Crystal record: Mo3Ni5B2 (P4/mbm)

The starting structure is that of Nb3Ru5B2 (P4/mbm), with Ru replaced by Ni, and Nb replaced by Mo.

VASP relaxed the atoms and the lattice in PBE, with PBE PAW potentials (B, Ni_pv, Mo_pv), a 520 eV cutoff, Gaussian smearing of 0.1 eV and 3×3×10 k-points along the computed cell's own vectors. The spins are collinear and spin–orbit coupling is left out, so no moment has an orbital part. An atom's moment is the part within a sphere round it, so the atoms' moments needn't add up to the cell's.

Computing times, on virtual CPUs of a shared server
Method | k-points | Work | Runs | Total CPU time
PBE (VASP) | 3×3×10 | 1 cell of 20 atoms, relaxed | 4 | 2.5 h
A total includes any relaxation, mostly from another method's geometry, and further runs for band edges, spin states, other properties or references, whose cells and meshes can differ.

A machine-learned potential finds that the relaxed structure, once disturbed, distorts and gains about 111 meV per atom or more. The PBE formation energy is against the pure elements, each relaxed by the same method, and has no fitted corrections. In a test on known compounds, such values lay typically 0.05 eV per atom from measured enthalpies, and over 0.18 in one case of ten. It doesn't show whether the crystal is stable against other compounds.

The crystal is tetragonal (P4/mbm). Its 20-atom cell in POSCAR format:
Mo3Ni5B2
1.0
9.1309 0 0
0 9.1309 0
0 0 2.6883
B Ni Mo
4 10 6
Direct
0.6207 0.8793 0
0.3793 0.1207 0
0.1207 0.6207 0
0.8793 0.3793 0
0.556 0.7314 0.5
0.444 0.2686 0.5
0.056 0.7686 0.5
0.944 0.2314 0.5
0.2686 0.556 0.5
0.7314 0.444 0.5
0.2314 0.056 0.5
0.7686 0.944 0.5
0.5 0 0.5
0 0.5 0.5
0.8149 0.6851 0
0.1851 0.3149 0
0.3149 0.8149 0
0.6851 0.1851 0
0.5 0.5 0
0 0 0

Spin moments in μB, in the same order of atoms:
PBE: 0.00 0.00 0.00 0.00 0.00 0.00 0.00 0.00 0.00 0.00 0.00 0.00 0.00 0.00 0.00 0.00 0.00 0.00 0.00 0.00

Property | Method and value
Net spin moment of the 20-atom cell | PBE gives 0.00 μB
Formation energy | PBE gives −0.056 eV/atom
Volume | PBE gives 11.21 Å³ per atom

In PBE the state given has no atom with a moment of 0.1 μB or more, and no gap or one of under 0.1 eV. Its spins started with sizes of 1.5 μB on Ni. The crystal was first relaxed from a start with parallel spins, and two other patterns of signs were then tried at that geometry. Both ended with much the same moments as the first. An order that wasn't tried may lie lower. The relaxation kept the symmetry of the atoms and their starting spins. Any distortions of under 0.02 Å were then averaged out.